Relaxed structures: MoReS2Te2

Biaxial strain was applied to MoReS2Te2 in the (001) plane. Positive strain is tensile. The atoms and the rest of the lattice relaxed, so that the only stress is the imposed one.

MoReS2Te2 (Imm2), -1.2% biaxial strain in the (001) plane, relaxed in r2SCAN (VASP):
{"group": "Imm2", "cell": {"a": 6.939, "b": 7.259, "c": 10.443}, "sites": [["Mo", "4d", 0, 0.1911, 0.0938], ["Re", "4c", 0.1966, 0, 0.903], ["S", "4c", 0.2321, 0.5, 0.6234], ["S", "4d", 0, 0.2588, 0.8743], ["Te", "4c", 0.2459, 0, 0.6379], ["Te", "4d", 0, 0.2539, 0.3676]]}

MoReS2Te2 (Imm2), -1.2% biaxial strain in the (001) plane, relaxed in PBEsol (VASP):
{"group": "Imm2", "cell": {"a": 6.883, "b": 7.145, "c": 10.296}, "sites": [["Mo", "4d", 0, 0.193, 0.9052], ["Re", "4c", 0.1971, 0, 0.0971], ["S", "4c", 0.2296, 0.5, 0.3745], ["S", "4d", 0, 0.2626, 0.1275], ["Te", "4c", 0.2456, 0, 0.364], ["Te", "4d", 0, 0.2516, 0.6317]]}

MoReS2Te2 (Imm2), +1.2% biaxial strain in the (001) plane, relaxed in r2SCAN (VASP):
{"group": "Imm2", "cell": {"a": 7.108, "b": 7.435, "c": 10.172}, "sites": [["Mo", "4d", 0, 0.1886, 0.0953], ["Re", "4c", 0.1948, 0, 0.9019], ["S", "4c", 0.2398, 0.5, 0.6285], ["S", "4d", 0, 0.2503, 0.8692], ["Te", "4c", 0.2431, 0.5, 0.1307], ["Te", "4d", 0, 0.2627, 0.3742]]}

MoReS2Te2 (Imm2), +1.2% biaxial strain in the (001) plane, relaxed in PBEsol (VASP):
{"group": "Imm2", "cell": {"a": 7.051, "b": 7.318, "c": 10.012}, "sites": [["Mo", "4d", 0, 0.1906, 0.0964], ["Re", "4c", 0.1952, 0, 0.9018], ["S", "4c", 0.2376, 0.5, 0.631], ["S", "4d", 0, 0.2539, 0.8671], ["Te", "4c", 0.2438, 0.5, 0.1282], ["Te", "4d", 0, 0.2612, 0.3755]]}

MoReS2Te2 (Imm2), +2.4% biaxial strain in the (001) plane, relaxed in r2SCAN (VASP):
{"group": "Imm2", "cell": {"a": 7.192, "b": 7.523, "c": 9.972}, "sites": [["Mo", "4d", 0, 0.1872, 0.0964], ["Re", "4c", 0.1939, 0, 0.901], ["S", "4c", 0.2439, 0.5, 0.6323], ["S", "4d", 0, 0.2458, 0.8654], ["Te", "4c", 0.2358, 0.5, 0.1255], ["Te", "4d", 0, 0.2669, 0.3794]]}

MoReS2Te2 (Imm2), +2.4% biaxial strain in the (001) plane, relaxed in PBEsol (VASP):
{"group": "Imm2", "cell": {"a": 7.134, "b": 7.405, "c": 9.793}, "sites": [["Mo", "4d", 0, 0.1893, 0.0976], ["Re", "4c", 0.1942, 0, 0.9008], ["S", "4c", 0.2419, 0.5, 0.6353], ["S", "4d", 0, 0.2492, 0.8627], ["Te", "4c", 0.2365, 0.5, 0.1223], ["Te", "4d", 0, 0.2661, 0.3812]]}

MoReS2Te2 (Imm2), +2.4% biaxial strain in the (001) plane, other dimensions held, relaxed in r2SCAN (VASP):
{"group": "Imm2", "cell": {"a": 7.192, "b": 7.523, "c": 10.31}, "sites": [["Mo", "4d", 0, 0.1873, 0.0945], ["Re", "4c", 0.1939, 0, 0.9022], ["S", "4c", 0.2429, 0.5, 0.6263], ["S", "4d", 0, 0.247, 0.871], ["Te", "4c", 0.241, 0.5, 0.1328], ["Te", "4d", 0, 0.2651, 0.3732]]}

MoReS2Te2 (Imm2), +2.4% biaxial strain in the (001) plane, other dimensions held, relaxed in PBEsol (VASP):
{"group": "Imm2", "cell": {"a": 7.134, "b": 7.405, "c": 10.163}, "sites": [["Mo", "4d", 0, 0.1896, 0.0956], ["Re", "4c", 0.1943, 0, 0.9022], ["S", "4c", 0.2409, 0.5, 0.6285], ["S", "4d", 0, 0.2505, 0.8692], ["Te", "4c", 0.2417, 0.5, 0.1308], ["Te", "4d", 0, 0.264, 0.3738]]}
